Relaxed structures: Mg2WMoO6

In Mg2WMoO6, one O atom in 24 (site 2 of 2) was replaced by N or Cl. All runs used one cell of 40 atoms, in which the atoms and the lattice relaxed.

N substituting for O (site 2 of 2) in Mg2WMoO6 (R3), 1 in 24, spin-polarized, relaxed in r2SCAN:
40
Lattice="-0.0023 6.016 4.6961 -5.1573 -3.0016 4.6904 5.1587 -3.0051 4.6899" pbc="T T T"
Mg 0.001 3.018 2.359
O 0.709 -1.629 3.103
O -1.796 0.215 3.101
O 1.045 1.463 3.1
Mo -0.002 0.002 4.134
Mg 0.008 -2.967 4.716
Mg -0.028 5.971 4.737
O -3.292 -3.032 5.511
O 1.868 -3.049 5.508
O 4.241 -1.351 5.493
O -0.931 -1.332 5.486
O -3.511 -0.107 5.512
O 1.65 -0.141 5.482
O -0.753 1.488 5.499
O 1.641 3.179 5.481
O -0.976 4.41 5.555
W -2.583 -1.502 6.511
W 2.588 -1.505 6.497
W 0.029 2.891 6.577
Mg -0.008 -0.031 7.026
Mg -2.543 4.527 7.006
Mg 2.563 4.508 7.045
N 0.937 1.759 7.697
O 0.728 -4.648 7.773
O -1.786 -2.807 7.782
O 1.043 -1.564 7.772
O -1.853 -0.139 7.81
O 3.308 -0.142 7.797
O -4.353 1.699 7.787
O -1.547 2.975 7.789
O 3.636 2.967 7.805
Mo 0.005 -3.014 8.847
Mo 2.546 1.487 8.837
Mo -2.584 1.516 8.858
Mg -2.574 -1.47 9.394
Mg 2.561 -1.486 9.363
O -0.694 -1.518 10.206
O 1.629 0.14 10.169
O -0.941 1.414 10.207
W 0 0.008 11.216

Cl substituting for O (site 2 of 2) in Mg2WMoO6 (R3), 1 in 24, spin-polarized, relaxed in r2SCAN:
40
Lattice="0.0335 6.0738 4.7172 -5.2361 -3.0315 4.674 5.2036 -2.9732 4.6729" pbc="T T T"
Mg -2.699 -1.428 2.517
O 0.71 -1.708 3.088
O 1.027 1.466 3.07
O -1.865 0.237 3.184
Mo -0.012 -0.015 4.086
Mg 0.047 -2.945 4.718
Mg -2.591 1.49 4.746
Mg 2.549 1.555 4.679
O -3.274 -2.999 5.381
O -0.977 -1.378 5.429
O 1.662 -0.203 5.417
O 1.619 3.231 5.423
O 4.282 -1.221 5.501
O -3.631 -0.078 5.501
O -0.695 1.436 5.52
O 1.955 -3.077 5.564
O -0.746 4.994 5.833
W -0.209 3.246 6.236
W -2.703 -1.555 6.468
W 2.633 -1.44 6.513
Mg -0.174 -0.203 6.862
Mg 2.615 4.466 7.132
O -1.859 -2.854 7.744
O 1.025 -1.544 7.724
O -1.965 -0.18 7.736
O -1.555 2.984 7.678
O 0.66 -4.604 7.758
O 3.385 -0.135 7.802
Cl 1.017 1.543 7.806
O -4.394 1.724 7.776
O 3.776 2.969 7.883
Mo -0.061 -2.921 8.813
Mo -2.596 1.535 8.791
Mo 3.034 1.427 9.164
Mg 0.04 -5.784 9.286
O -0.789 -1.446 10.167
O 1.703 0.207 10.248
O -0.964 1.396 10.177
W 0.017 0.046 11.166
Mg -0.013 -2.945 11.684

Cl substituting for O (site 2 of 2) in Mg2WMoO6 (R3), 1 in 24, spin-polarized, relaxed in PBEsol:
40
Lattice="0.0298 6.0609 4.684 -5.2137 -3.0122 4.6285 5.1944 -2.9659 4.6346" pbc="T T T"
Mg 0.005 3.064 2.381
Mg -2.673 -1.43 2.506
O 0.988 1.397 3.011
O 0.697 -1.689 3.059
O -1.837 0.225 3.186
Mo -0.008 -0.021 4.071
Mg 0.062 -2.951 4.678
Mg -2.588 1.486 4.716
Mg 2.54 1.558 4.663
O -3.226 -2.988 5.294
O -0.975 -1.365 5.382
O 4.242 -1.197 5.435
O 1.624 -0.203 5.357
O -3.635 -0.113 5.441
O 1.569 3.243 5.36
O 1.994 -3.052 5.495
O -0.685 1.438 5.452
O -0.765 5.028 5.831
W -0.241 3.256 6.15
W -2.677 -1.528 6.421
W 2.624 -1.443 6.466
Mg -0.174 -0.173 6.839
Mg 2.614 4.456 7.093
O -1.516 2.924 7.602
O 0.641 -4.543 7.668
O -1.797 -2.8 7.655
O 1.02 -1.56 7.663
O -1.983 -0.13 7.69
O 3.314 -0.124 7.724
Cl 1.072 1.569 7.728
O -4.301 1.745 7.684
O 3.787 2.944 7.833
Mo -2.586 1.562 8.74
Mo -0.054 -2.916 8.752
Mo 3.07 1.376 9.121
Mg 0.069 -5.759 9.208
O -0.746 -1.447 10.071
O -0.996 1.392 10.09
O 1.688 0.267 10.156
W 0.037 0.052 11.067
